Relaxed structures: HAlO2

One point defect at a time was put into a sheet of HAlO2: O vacancy (3-fold site); O vacancy (4-fold site). The perfect cell has 32 atoms. Its lattice was held, and the atoms relaxed.

A sheet of HAlO2, relaxed in PBEsol (GPAW):
32
Lattice="5.7796 3.6742 0 -5.7796 3.6742 0 0 0 18.5321" pbc="T T F"
H -2.89 3.531 6.628
H 0 3.531 6.628
H 2.89 3.531 6.628
H 0 7.205 6.628
O -2.89 2.727 7.18
O 0 2.727 7.18
O 2.89 2.727 7.18
O 0 6.402 7.18
Al -1.445 2.726 8.419
Al 1.445 2.726 8.419
Al -1.445 6.401 8.419
Al 1.445 6.401 8.419
O -4.335 4.569 8.766
O -1.445 4.569 8.766
O 1.445 4.569 8.766
O 4.335 4.569 8.766
O -2.89 2.732 9.766
O 0 2.732 9.766
O 2.89 2.732 9.766
O 0 6.406 9.766
Al 0 0.889 10.113
Al -2.89 4.563 10.113
Al 0 4.563 10.113
Al 2.89 4.563 10.113
O -4.335 4.564 11.352
O -1.445 4.564 11.352
O 1.445 4.564 11.352
O 4.335 4.564 11.352
H -1.445 1.693 11.904
H 1.445 1.693 11.904
H -1.445 5.368 11.904
H 1.445 5.368 11.904

A neutral O vacancy (3-fold site) in a sheet of HAlO2, 32-atom cell, relaxed in PBEsol (GPAW):
31
Lattice="5.7796 3.6742 0 -5.7796 3.6742 0 0 0 18.5321" pbc="T T F"
H -2.891 3.554 6.649
H -0.009 3.567 6.648
H 2.899 3.567 6.648
H 0.002 7.228 6.649
O -2.889 2.751 7.201
O -0.002 2.763 7.199
O 2.892 2.763 7.199
O -0.001 6.425 7.201
Al -1.444 2.754 8.441
Al 1.445 2.768 8.434
Al -1.445 6.428 8.441
Al 1.445 6.419 8.438
O -1.443 0.923 8.79
O 1.445 0.926 8.763
O -1.447 4.597 8.79
O 1.445 4.598 8.793
O -2.892 2.761 9.786
O 0.007 2.759 9.785
O 2.882 2.759 9.785
O 0.002 6.435 9.786
Al 0.021 0.921 10.114
Al -2.911 4.595 10.114
Al -0.006 4.591 10.149
Al 2.896 4.591 10.149
H -4.335 4.581 11.228
O -1.404 0.914 11.37
O -1.486 4.588 11.37
O 1.445 4.598 11.37
H -1.379 1.702 11.943
H -1.511 5.376 11.943
H 1.445 5.353 11.983

A neutral O vacancy (4-fold site) in a sheet of HAlO2, 32-atom cell, relaxed in PBEsol (GPAW):
31
Lattice="5.7796 3.6742 0 -5.7796 3.6742 0 0 0 18.5321" pbc="T T F"
H 0.034 3.474 6.604
H 2.856 3.474 6.604
H -2.901 3.614 6.682
H 0.011 7.288 6.682
O 0.003 2.686 7.18
O 2.887 2.686 7.18
O -2.897 2.776 7.184
O 0.007 6.45 7.184
Al 1.445 2.645 8.436
Al -1.446 2.726 8.404
Al -4.335 2.779 8.44
Al -1.444 6.4 8.404
O -1.427 4.568 8.761
O 1.445 4.564 8.767
O 4.317 4.568 8.761
O -2.894 2.744 9.769
O -0.002 2.715 9.762
O 2.892 2.715 9.762
O 0.004 6.418 9.769
Al -0.001 0.887 10.119
Al -2.889 4.561 10.119
Al 0.012 4.56 10.096
Al 2.878 4.56 10.096
O 1.445 4.538 11.347
O -1.434 4.559 11.342
O 4.324 4.559 11.342
O 1.445 0.92 11.36
H 1.445 1.779 11.829
H -1.457 1.679 11.907
H 1.445 5.306 11.946
H -1.433 5.354 11.907
